Relaxed structures: SnSi4Ge5

Biaxial strain was applied to SnSi4Ge5 in the (001) plane. Positive strain is tensile. The atoms and the rest of the lattice relaxed, so that the only stress is the imposed one.

SnSi4Ge5 (Imm2), relaxed in r2SCAN (VASP):
{"group": "Imm2", "cell": {"a": 3.995, "b": 19.994, "c": 5.655}, "sites": [["Ge", "2a", 0, 0, 0.2113], ["Ge", "4d", 0, 0.1997, 0.2583], ["Ge", "4d", 0, 0.3914, 0.2601], ["Si", "4d", 0, 0.1037, 0.9994], ["Si", "4d", 0, 0.2964, 0.0019], ["Sn", "2b", 0, 0.5, 0.9993]]}

SnSi4Ge5 (Imm2), relaxed in PBEsol (VASP):
{"group": "Imm2", "cell": {"a": 3.99, "b": 19.964, "c": 5.645}, "sites": [["Ge", "2a", 0, 0, 0.7889], ["Ge", "4d", 0, 0.1996, 0.7416], ["Ge", "4d", 0, 0.3912, 0.7399], ["Si", "4d", 0, 0.1037, 0.0007], ["Si", "4d", 0, 0.2961, 0.9985], ["Sn", "2b", 0, 0.5, 0.0001]]}

SnSi4Ge5 (Imm2), -2% biaxial strain in the (001) plane, relaxed in r2SCAN (VASP):
{"group": "Imm2", "cell": {"a": 3.915, "b": 19.592, "c": 5.736}, "sites": [["Ge", "2a", 0, 0, 0.7891], ["Ge", "4d", 0, 0.1997, 0.7415], ["Ge", "4d", 0, 0.3913, 0.7398], ["Si", "4d", 0, 0.1039, 0.0007], ["Si", "4d", 0, 0.2963, 0.998], ["Sn", "2b", 0, 0.5, 0.0007]]}

SnSi4Ge5 (Imm2), -2% biaxial strain in the (001) plane, relaxed in PBEsol (VASP):
{"group": "Imm2", "cell": {"a": 3.909, "b": 19.556, "c": 5.738}, "sites": [["Ge", "2b", 0, 0.5, 0.7896], ["Ge", "4d", 0, 0.109, 0.74], ["Ge", "4d", 0, 0.3004, 0.7413], ["Si", "4d", 0, 0.204, 0.9985], ["Si", "4d", 0, 0.396, 0.0007], ["Sn", "2a", 0, 0, 0.9994]]}

SnSi4Ge5 (Imm2), -1% biaxial strain in the (001) plane, relaxed in r2SCAN (VASP):
{"group": "Imm2", "cell": {"a": 3.954, "b": 19.792, "c": 5.696}, "sites": [["Ge", "2a", 0, 0, 0.7889], ["Ge", "4d", 0, 0.1997, 0.7417], ["Ge", "4d", 0, 0.3913, 0.7399], ["Si", "4d", 0, 0.1038, 0.0007], ["Si", "4d", 0, 0.2963, 0.9981], ["Sn", "2b", 0, 0.5, 0.0006]]}

SnSi4Ge5 (Imm2), -1% biaxial strain in the (001) plane, relaxed in PBEsol (VASP):
{"group": "Imm2", "cell": {"a": 3.949, "b": 19.756, "c": 5.691}, "sites": [["Ge", "2a", 0, 0, 0.2111], ["Ge", "4d", 0, 0.1996, 0.2586], ["Ge", "4d", 0, 0.3911, 0.2601], ["Si", "4d", 0, 0.1038, 0.9993], ["Si", "4d", 0, 0.2961, 0.0015], ["Sn", "2b", 0, 0.5, 0.9999]]}

SnSi4Ge5 (Imm2), +1% biaxial strain in the (001) plane, relaxed in r2SCAN (VASP):
{"group": "Imm2", "cell": {"a": 4.034, "b": 20.192, "c": 5.614}, "sites": [["Ge", "2a", 0, 0, 0.7886], ["Ge", "4d", 0, 0.1998, 0.7419], ["Ge", "4d", 0, 0.3914, 0.7399], ["Si", "4d", 0, 0.1037, 0.0006], ["Si", "4d", 0, 0.2964, 0.9981], ["Sn", "2b", 0, 0.5, 0.0007]]}

SnSi4Ge5 (Imm2), +1% biaxial strain in the (001) plane, relaxed in PBEsol (VASP):
{"group": "Imm2", "cell": {"a": 4.029, "b": 20.155, "c": 5.602}, "sites": [["Ge", "2a", 0, 0, 0.7888], ["Ge", "4d", 0, 0.1996, 0.7416], ["Ge", "4d", 0, 0.3912, 0.7398], ["Si", "4d", 0, 0.1037, 0.0007], ["Si", "4d", 0, 0.2962, 0.9985], ["Sn", "2b", 0, 0.5, 0.0001]]}

SnSi4Ge5 (Imm2), +2% biaxial strain in the (001) plane, relaxed in r2SCAN (VASP):
{"group": "Imm2", "cell": {"a": 4.074, "b": 20.392, "c": 5.573}, "sites": [["Ge", "2a", 0, 0, 0.2115], ["Ge", "4d", 0, 0.1998, 0.2581], ["Ge", "4d", 0, 0.3915, 0.2601], ["Si", "4d", 0, 0.1036, 0.9995], ["Si", "4d", 0, 0.2964, 0.0019], ["Sn", "2b", 0, 0.5, 0.9993]]}

SnSi4Ge5 (Imm2), +2% biaxial strain in the (001) plane, relaxed in PBEsol (VASP):
{"group": "Imm2", "cell": {"a": 4.068, "b": 20.355, "c": 5.558}, "sites": [["Ge", "2a", 0, 0, 0.2113], ["Ge", "4d", 0, 0.1997, 0.2584], ["Ge", "4d", 0, 0.3913, 0.2603], ["Si", "4d", 0, 0.1036, 0.9994], ["Si", "4d", 0, 0.2962, 0.0016], ["Sn", "2b", 0, 0.5, 0.9999]]}

SnSi4Ge5 (Imm2), +2% biaxial strain in the (001) plane, other dimensions held, relaxed in r2SCAN (VASP):
{"group": "Cm", "cell": {"a": 6.969, "b": 20.392, "c": 4.074, "beta": 125.77}, "sites": [["Ge", "2a", 0.2881, 0.5, 0.7881], ["Ge", "4b", 0.24, 0.1085, 0.7399], ["Ge", "4b", 0.242, 0.3002, 0.742], ["Si", "4b", 0.0006, 0.1036, 0.0006], ["Si", "4b", 0.4978, 0.2035, 0.9978], ["Sn", "2a", 0.0013, 0.5, 0.0013]]}

SnSi4Ge5 (Imm2), +2% biaxial strain in the (001) plane, other dimensions held, relaxed in PBEsol (VASP):
{"group": "Cm", "cell": {"a": 6.961, "b": 20.355, "c": 4.068, "beta": 125.76}, "sites": [["Ge", "2a", 0.2883, 0.5, 0.7883], ["Ge", "4b", 0.2399, 0.1086, 0.7398], ["Ge", "4b", 0.2418, 0.3003, 0.7418], ["Si", "4b", 0.0006, 0.1037, 0.0006], ["Si", "4b", 0.4982, 0.2037, 0.9982], ["Sn", "2a", 0.0008, 0.5, 0.0008]]}
